Relaxed structures: Nb3VGa2C2

In Nb3VGa2C2, one Ga atom in 8 (next to 6 Ga, 3 Nb and 3 V) was replaced by Al or Ge. All runs used one cell of 32 atoms, in which the atoms and the lattice relaxed.

Nb3VGa2C2 (P3m1), relaxed in PBEsol:
{"group": "P3m1", "cell": {"a": 3.07, "c": 13.285}, "sites": [["C", "1a", 0, 0, 0.4213], ["C", "1a", 0, 0, 0.9057], ["Ga", "1b", "1/3", "2/3", 0.6783], ["Ga", "1c", "2/3", "1/3", 0.1645], ["Nb", "1b", "1/3", "2/3", 0], ["Nb", "1b", "1/3", "2/3", 0.3285], ["Nb", "1c", "2/3", "1/3", 0.5141], ["V", "1c", "2/3", "1/3", 0.8304]]}

Nb3VGa2C2 (P3m1), relaxed in HSE06:
{"group": "P3m1", "cell": {"a": 3.074, "c": 13.336}, "sites": [["C", "1c", "2/3", "1/3", 0.0948], ["C", "1c", "2/3", "1/3", 0.5786], ["Ga", "1a", 0, 0, 0.3214], ["Ga", "1b", "1/3", "2/3", 0.8356], ["Nb", "1a", 0, 0, 0.0008], ["Nb", "1a", 0, 0, 0.6709], ["Nb", "1b", "1/3", "2/3", 0.4863], ["V", "1b", "1/3", "2/3", 0.1687]]}

Nb3VGa2C2 (P3m1), relaxed in HISS:
{"group": "P3m1", "cell": {"a": 3.065, "c": 13.27}, "sites": [["C", "1a", 0, 0, 0.4216], ["C", "1a", 0, 0, 0.9046], ["Ga", "1b", "1/3", "2/3", 0.6791], ["Ga", "1c", "2/3", "1/3", 0.1642], ["Nb", "1b", "1/3", "2/3", 0.329], ["Nb", "1b", "1/3", "2/3", 0.999], ["Nb", "1c", "2/3", "1/3", 0.5141], ["V", "1c", "2/3", "1/3", 0.8313]]}

Al substituting for Ga (next to 6 Ga, 3 Nb and 3 V) in Nb3VGa2C2 (P3m1), 1 in 8, relaxed in r2SCAN:
{"group": "P3m1", "cell": {"a": 6.173, "c": 13.414}, "sites": [["Al", "1a", 0, 0, 0.6779], ["C", "1b", "1/3", "2/3", 0.4204], ["C", "1b", "1/3", "2/3", 0.9063], ["C", "3d", 0.3335, 0.1668, 0.9063], ["C", "3d", 0.3336, 0.1668, 0.4207], ["Ga", "1c", "2/3", "1/3", 0.1643], ["Ga", "3d", 0.0001, 0.5, 0.6783], ["Ga", "3d", 0.1665, 0.3329, 0.1644], ["Nb", "1a", 0, 0, 0.0007], ["Nb", "1a", 0, 0, 0.3279], ["Nb", "1c", "2/3", "1/3", 0.5138], ["Nb", "3d", 0.1669, 0.3338, 0.5134], ["Nb", "3d", 0.5, 0.0001, 0.0008], ["Nb", "3d", 0.5001, 0.0002, 0.3276], ["V", "1c", "2/3", "1/3", 0.8311], ["V", "3d", 0.1669, 0.3338, 0.8314]]}

Al substituting for Ga (next to 6 Ga, 3 Nb and 3 V) in Nb3VGa2C2 (P3m1), 1 in 8, relaxed in PBEsol:
{"group": "P3m1", "cell": {"a": 6.136, "c": 13.331}, "sites": [["Al", "1a", 0, 0, 0.678], ["C", "1b", "1/3", "2/3", 0.4204], ["C", "1b", "1/3", "2/3", 0.9067], ["C", "3d", 0.3335, 0.1668, 0.9064], ["C", "3d", 0.3337, 0.1668, 0.4207], ["Ga", "1c", "2/3", "1/3", 0.1644], ["Ga", "3d", 0.0007, 0.5003, 0.6783], ["Ga", "3d", 0.1665, 0.333, 0.1645], ["Nb", "1a", 0, 0, 0.0004], ["Nb", "1a", 0, 0, 0.3282], ["Nb", "1c", "2/3", "1/3", 0.5137], ["Nb", "3d", 0.1669, 0.3338, 0.5131], ["Nb", "3d", 0.5001, 0.0002, 0.0006], ["Nb", "3d", 0.5001, 0.0002, 0.3279], ["V", "1c", "2/3", "1/3", 0.8309], ["V", "3d", 0.1671, 0.3342, 0.8314]]}

Al substituting for Ga (next to 6 Ga, 3 Nb and 3 V) in Nb3VGa2C2 (P3m1), 1 in 8, relaxed in HSE06:
{"group": "P3m1", "cell": {"a": 6.14, "c": 13.386}, "sites": [["Al", "1a", 0, 0, 0.6785], ["C", "1b", "1/3", "2/3", 0.4207], ["C", "1b", "1/3", "2/3", 0.9059], ["C", "3d", 0.3336, 0.1668, 0.9056], ["C", "3d", 0.3336, 0.1668, 0.421], ["Ga", "1c", "2/3", "1/3", 0.1645], ["Ga", "3d", 0.0002, 0.5001, 0.6785], ["Ga", "3d", 0.1667, 0.3333, 0.1645], ["Nb", "1a", 0, 0, 0.3288], ["Nb", "1a", 0, 0, 0.9995], ["Nb", "1c", "2/3", "1/3", 0.5134], ["Nb", "3d", 0.1668, 0.3337, 0.5131], ["Nb", "3d", 0.5001, 0.0002, 0.9997], ["Nb", "3d", 0.5001, 0.0002, 0.3286], ["V", "1c", "2/3", "1/3", 0.8316], ["V", "3d", 0.1671, 0.3342, 0.8319]]}

Al substituting for Ga (next to 6 Ga, 3 Nb and 3 V) in Nb3VGa2C2 (P3m1), 1 in 8, relaxed in HISS:
{"group": "P3m1", "cell": {"a": 6.117, "c": 13.332}, "sites": [["Al", "1a", 0, 0, 0.6793], ["C", "1b", "1/3", "2/3", 0.4208], ["C", "1b", "1/3", "2/3", 0.9053], ["C", "3d", 0.3336, 0.1668, 0.4211], ["C", "3d", 0.3339, 0.167, 0.9049], ["Ga", "1c", "2/3", "1/3", 0.1643], ["Ga", "3d", 0.0004, 0.5002, 0.6789], ["Ga", "3d", 0.1665, 0.333, 0.1642], ["Nb", "1a", 0, 0, 0.3288], ["Nb", "1a", 0, 0, 0.9991], ["Nb", "1c", "2/3", "1/3", 0.5137], ["Nb", "3d", 0.1668, 0.3337, 0.5134], ["Nb", "3d", 0.5001, 0.0001, 0.9997], ["Nb", "3d", 0.5001, 0.0002, 0.3285], ["V", "1c", "2/3", "1/3", 0.8317], ["V", "3d", 0.1674, 0.3349, 0.832]]}

Ge substituting for Ga (next to 6 Ga, 3 Nb and 3 V) in Nb3VGa2C2 (P3m1), 1 in 8, relaxed in r2SCAN:
{"group": "P3m1", "cell": {"a": 6.202, "c": 13.262}, "sites": [["C", "1b", "1/3", "2/3", 0.4226], ["C", "1b", "1/3", "2/3", 0.9036], ["C", "3d", 0.3324, 0.1662, 0.4219], ["C", "3d", 0.3325, 0.1663, 0.9049], ["Ga", "1c", "2/3", "1/3", 0.1642], ["Ga", "3d", 0.1672, 0.3343, 0.1644], ["Ga", "3d", 0.5033, 0.0065, 0.6787], ["Ge", "1a", 0, 0, 0.6789], ["Nb", "1a", 0, 0, 0.3288], ["Nb", "1a", 0, 0, 0.9998], ["Nb", "1c", "2/3", "1/3", 0.514], ["Nb", "3d", 0.0003, 0.5002, 0.3292], ["Nb", "3d", 0.0005, 0.5003, 0.9992], ["Nb", "3d", 0.1661, 0.3322, 0.516], ["V", "1c", "2/3", "1/3", 0.8309], ["V", "3d", 0.1654, 0.3308, 0.8286]]}

Ge substituting for Ga (next to 6 Ga, 3 Nb and 3 V) in Nb3VGa2C2 (P3m1), 1 in 8, relaxed in PBEsol:
{"group": "P3m1", "cell": {"a": 6.158, "c": 13.197}, "sites": [["C", "1b", "1/3", "2/3", 0.4225], ["C", "1b", "1/3", "2/3", 0.9038], ["C", "3d", 0.3326, 0.1663, 0.4218], ["C", "3d", 0.3329, 0.1664, 0.9052], ["Ga", "1c", "2/3", "1/3", 0.1642], ["Ga", "3d", 0.167, 0.3341, 0.1644], ["Ga", "3d", 0.5027, 0.0055, 0.6786], ["Ge", "1a", 0, 0, 0.6788], ["Nb", "1a", 0, 0, 0.329], ["Nb", "1a", 0, 0, 0.9996], ["Nb", "1c", "2/3", "1/3", 0.514], ["Nb", "3d", 0.0003, 0.5001, 0.3294], ["Nb", "3d", 0.0006, 0.5003, 0.999], ["Nb", "3d", 0.1661, 0.3322, 0.5156], ["V", "1c", "2/3", "1/3", 0.8307], ["V", "3d", 0.1653, 0.3306, 0.8287]]}

Ge substituting for Ga (next to 6 Ga, 3 Nb and 3 V) in Nb3VGa2C2 (P3m1), 1 in 8, relaxed in HSE06:
{"group": "P3m1", "cell": {"a": 6.171, "c": 13.226}, "sites": [["C", "1b", "1/3", "2/3", 0.4229], ["C", "1b", "1/3", "2/3", 0.9029], ["C", "3d", 0.3316, 0.1658, 0.9046], ["C", "3d", 0.3323, 0.1662, 0.4221], ["Ga", "1c", "2/3", "1/3", 0.1641], ["Ga", "3d", 0.1673, 0.3346, 0.1643], ["Ga", "3d", 0.5034, 0.0069, 0.679], ["Ge", "1a", 0, 0, 0.679], ["Nb", "1a", 0, 0, 0.3296], ["Nb", "1a", 0, 0, 0.9991], ["Nb", "1c", "2/3", "1/3", 0.5136], ["Nb", "3d", 0.0004, 0.5002, 0.3302], ["Nb", "3d", 0.0006, 0.5003, 0.9978], ["Nb", "3d", 0.166, 0.332, 0.5155], ["V", "1c", "2/3", "1/3", 0.832], ["V", "3d", 0.1649, 0.3298, 0.8292]]}

Ge substituting for Ga (next to 6 Ga, 3 Nb and 3 V) in Nb3VGa2C2 (P3m1), 1 in 8, relaxed in HISS:
{"group": "P3m1", "cell": {"a": 6.155, "c": 13.142}, "sites": [["C", "1b", "1/3", "2/3", 0.4232], ["C", "1b", "1/3", "2/3", 0.9023], ["C", "3d", 0.3302, 0.1651, 0.9042], ["C", "3d", 0.3322, 0.1661, 0.4222], ["Ga", "1c", "2/3", "1/3", 0.1639], ["Ga", "3d", 0.1676, 0.3352, 0.1641], ["Ga", "3d", 0.5039, 0.0078, 0.6795], ["Ge", "1a", 0, 0, 0.6794], ["Nb", "1a", 0, 0, 0.3293], ["Nb", "1a", 0, 0, 0.9995], ["Nb", "1c", "2/3", "1/3", 0.5139], ["Nb", "3d", 0.0004, 0.5002, 0.3301], ["Nb", "3d", 0.0005, 0.5002, 0.9974], ["Nb", "3d", 0.166, 0.332, 0.5159], ["V", "1c", "2/3", "1/3", 0.8323], ["V", "3d", 0.1648, 0.3296, 0.8289]]}
